Crystal record: La2Pd6B (R-3m)

The starting structure is a calculated one from the Alexandria database (agm002388638).

How was it computed?
We optimised the atoms and lattice with plane-wave r2SCAN in our DFT code, keeping the symmetry. We then ran the hybrid HSE06 (our DFT code) and the hybrid HSEsol (our DFT code) on the result. For comparison we relaxed it with PBEsol (our DFT code).

Computing times, on virtual CPUs of a shared AMD EPYC server
Method | k-points | One run
r2SCAN (our DFT code) | 6×6×6 | 40 s on 1 CPU
r2SCAN (VASP) | 6×6×6 | not given
PBEsol (our DFT code) | 6×6×6 | 27 s on 1 CPU
r2SCAN+SOC (our DFT code) | 6×6×6 | 54 s on 2 CPUs
HSE06 (our DFT code) | 6×6×6 | 77 s on 6 CPUs
HSEsol (our DFT code) | 6×6×6 | 51 s on 6 CPUs
One run is the wall time to compute the 9-atom cell from scratch, at fixed geometry with those k-points, plus any analysis of its bands, orbitals and charges, which differs between methods.

HSE06 tends to make a metal's bands too wide and its moments too large, so a GGA is often nearer to measurement. HSEsol tends to make a metal's bands too wide and its moments too large, so a GGA is often nearer to measurement. HSEsol is HSE06's screened hybrid on PBEsol in place of PBE. The density of states is a broadened average over interpolated bands, and can be 20% or more from the value at the Fermi level itself.

What does the calculation predict?
Formation energy (eV/atom): r2SCAN gives −0.770, PBEsol gives −0.745
Volume per atom (Å³): r2SCAN gives 17.48, PBEsol gives 16.90
Bulk modulus (GPa): PBEsol gives 136
Density of states at E_F (states/eV per atom): r2SCAN gives 0.29, HSE06 gives 0.22, PBEsol gives 0.32, HSEsol gives 0.21
Highest phonon at Γ (cm⁻¹): PBEsol gives 530

It has no band gap in r2SCAN. It has none in HSE06 or HSEsol either.

What is known of its stability?
At 0 K, PBEsol finds no imaginary vibration at the zone centre. The machine-learned potential SevenNet-0 relaxes the crystal into a higher symmetry, or very nearly so.

Where are the atoms?
The crystal is trigonal (R-3m). Its primitive cell in fractional coordinates:
a, b, c = 6.231, 6.231, 6.231 Å; α, β, γ = 56.52°, 56.52°, 56.52°
B 0 0 0
Pd 0.7438 0.2475 0.7438
Pd 0.2562 0.7525 0.2562
Pd 0.7438 0.7438 0.2475
Pd 0.2562 0.2562 0.7525
Pd 0.2475 0.7438 0.7438
Pd 0.7525 0.2562 0.2562
La 0.2538 0.2538 0.2538
La 0.7462 0.7462 0.7462